Relaxed structures: GaAl2Sb2As

Films of GaAl2Sb2As with (100) faces were cut to different thicknesses. Each has the bulk's composition, and bare surfaces. Indices refer to the conventional cell of the ordered crystal (Imm2). The in-plane lattice was held at the bulk's, and all atoms relaxed.

The (100) surface of GaAl2Sb2As (Imm2), 4.3 Å film, relaxed in r2SCAN (VASP):
12
Lattice="5.9944 0 0 0 12.7421 0 0 0 15.149" pbc="T T F"
Sb 1.744 4.208 6.148
Sb 1.744 8.534 6.148
As 1.726 0 6.48
Ga 2.842 6.371 7.192
Al 2.716 2.041 7.352
Al 2.716 10.701 7.352
Al 5.714 4.33 7.798
Al 5.714 8.412 7.798
Ga 5.839 0 7.958
As 4.723 6.371 8.67
Sb 4.741 2.163 9.002
Sb 4.741 10.579 9.002

The (100) surface of GaAl2Sb2As (Imm2), 4.3 Å film, relaxed in PBE (VASP):
12
Lattice="6.051 0 0 0 12.8611 0 0 0 15.149" pbc="T T F"
Sb 1.759 4.242 6.127
Sb 1.759 8.619 6.127
As 1.749 0 6.443
Ga 2.87 6.431 7.196
Al 2.739 2.06 7.355
Al 2.739 10.801 7.355
Al 5.765 4.371 7.795
Al 5.765 8.491 7.795
Ga 5.895 0 7.954
As 4.775 6.431 8.707
Sb 4.785 2.189 9.023
Sb 4.785 10.672 9.023

The (100) surface of GaAl2Sb2As (Imm2), 6.4 Å film, relaxed in r2SCAN (VASP):
18
Lattice="5.9944 0 0 0 12.7421 0 0 0 17.2958" pbc="T T F"
Sb 1.478 4.263 6.233
Sb 1.478 8.479 6.233
As 1.475 0 6.379
Al 2.701 2.012 6.939
Al 2.701 10.73 6.939
Ga 2.885 6.371 6.973
Ga 0.405 0 8.649
Sb 4.736 2.103 8.648
Al 0.219 4.361 8.648
As 4.714 6.371 8.648
Al 0.219 8.381 8.648
Sb 4.736 10.639 8.648
Ga 2.885 6.371 10.324
Al 2.701 2.012 10.358
Al 2.701 10.731 10.358
As 1.475 0 10.918
Sb 1.478 4.263 11.063
Sb 1.478 8.479 11.063

The (100) surface of GaAl2Sb2As (Imm2), 6.4 Å film, relaxed in PBE (VASP):
18
Lattice="6.051 0 0 0 12.8611 0 0 0 17.2958" pbc="T T F"
Sb 1.482 4.292 6.208
Sb 1.482 8.569 6.208
As 1.488 0 6.341
Al 2.72 2.029 6.946
Al 2.72 10.832 6.946
Ga 2.903 6.431 6.961
Ga 0.432 0 8.649
Sb 4.791 2.126 8.649
Al 0.238 4.402 8.648
As 4.769 6.431 8.648
Al 0.238 8.46 8.648
Sb 4.791 10.735 8.649
Ga 2.903 6.431 10.334
Al 2.72 2.029 10.351
Al 2.72 10.832 10.351
As 1.488 0 10.957
Sb 1.481 4.293 11.088
Sb 1.481 8.568 11.088

The (100) surface of GaAl2Sb2As (Imm2), 8.6 Å film, relaxed in r2SCAN (VASP):
24
Lattice="5.9944 0 0 0 12.7421 0 0 0 19.4425" pbc="T T F"
Sb 1.497 4.258 6.19
Sb 1.497 8.484 6.19
As 1.431 0 6.422
Al 2.63 2.007 7.049
Al 2.63 10.736 7.049
Ga 2.813 6.371 7.086
Al 0.108 4.351 8.491
Al 0.108 8.392 8.491
Ga 0.294 0 8.621
Sb 4.653 2.103 8.73
As 4.663 6.371 8.699
Sb 4.653 10.639 8.73
As 1.665 0 10.744
Sb 1.655 4.268 10.713
Sb 1.655 8.474 10.713
Ga 3.291 6.371 10.823
Al 3.105 2.02 10.953
Al 3.105 10.722 10.953
Ga 5.811 0 12.358
Al 5.627 4.364 12.395
Al 5.627 8.378 12.395
As 4.429 6.371 13.022
Sb 4.494 2.113 13.253
Sb 4.494 10.629 13.253

The (100) surface of GaAl2Sb2As (Imm2), 8.6 Å film, relaxed in PBE (VASP):
24
Lattice="6.051 0 0 0 12.8611 0 0 0 19.4425" pbc="T T F"
Sb 1.503 4.286 6.146
Sb 1.503 8.575 6.146
As 1.447 0 6.373
Al 2.648 2.026 7.045
Al 2.648 10.835 7.045
Ga 2.829 6.431 7.057
Al 0.118 4.389 8.473
Al 0.118 8.472 8.473
Ga 0.304 0 8.606
Sb 4.699 2.129 8.731
As 4.715 6.431 8.687
Sb 4.699 10.732 8.731
Sb 1.673 4.302 10.712
Sb 1.673 8.559 10.712
As 1.689 0 10.757
Ga 3.329 6.431 10.837
Al 3.144 2.041 10.97
Al 3.144 10.82 10.97
Ga 5.855 0 12.387
Al 5.674 4.405 12.398
Al 5.674 8.456 12.398
As 4.472 6.431 13.07
Sb 4.529 2.144 13.297
Sb 4.529 10.717 13.297

The (100) surface of GaAl2Sb2As (Imm2), 10.7 Å film, relaxed in r2SCAN (VASP):
30
Lattice="5.9944 0 0 0 12.7421 0 0 0 21.5892" pbc="T T F"
Sb 1.453 4.271 6.232
Sb 1.453 8.471 6.232
As 1.388 0 6.467
Al 2.598 2.011 7.035
Al 2.598 10.731 7.035
Ga 2.788 6.371 7.103
Al 0.096 4.37 8.556
Al 0.096 8.372 8.556
Ga 0.262 0 8.681
Sb 4.651 2.115 8.663
As 4.635 6.371 8.715
Sb 4.651 10.627 8.663
As 1.613 0 10.795
Al 3.037 2.029 10.795
Sb 1.585 4.284 10.795
Ga 3.253 6.371 10.794
Sb 1.585 8.458 10.795
Al 3.037 10.713 10.795
Ga 0.262 0 12.909
Sb 4.65 2.115 12.928
As 4.635 6.371 12.873
Sb 4.65 10.627 12.928
Al 0.096 4.37 13.034
Al 0.096 8.372 13.034
Ga 2.788 6.371 14.485
Al 2.598 2.011 14.557
Al 2.598 10.731 14.557
As 1.388 0 15.123
Sb 1.453 4.272 15.358
Sb 1.453 8.47 15.358

The (100) surface of GaAl2Sb2As (Imm2), 10.7 Å film, relaxed in PBE (VASP):
30
Lattice="6.051 0 0 0 12.8611 0 0 0 21.5892" pbc="T T F"
Sb 1.456 4.301 6.182
Sb 1.456 8.56 6.182
As 1.398 0 6.405
Al 2.614 2.03 7.017
Al 2.614 10.831 7.017
Ga 2.805 6.431 7.063
Al 0.106 4.41 8.532
Al 0.106 8.451 8.532
Sb 4.697 2.14 8.644
Sb 4.697 10.721 8.644
Ga 0.271 0 8.654
As 4.686 6.431 8.69
As 1.639 0 10.795
Al 3.072 2.051 10.795
Sb 1.598 4.317 10.795
Ga 3.283 6.431 10.795
Sb 1.598 8.544 10.795
Al 3.072 10.81 10.795
Ga 0.271 0 12.936
Sb 4.697 2.14 12.946
As 4.686 6.431 12.9
Sb 4.697 10.721 12.946
Al 0.106 4.41 13.058
Al 0.106 8.451 13.058
Ga 2.806 6.431 14.528
Al 2.614 2.03 14.573
Al 2.614 10.831 14.573
As 1.399 0 15.185
Sb 1.456 4.301 15.408
Sb 1.456 8.56 15.408
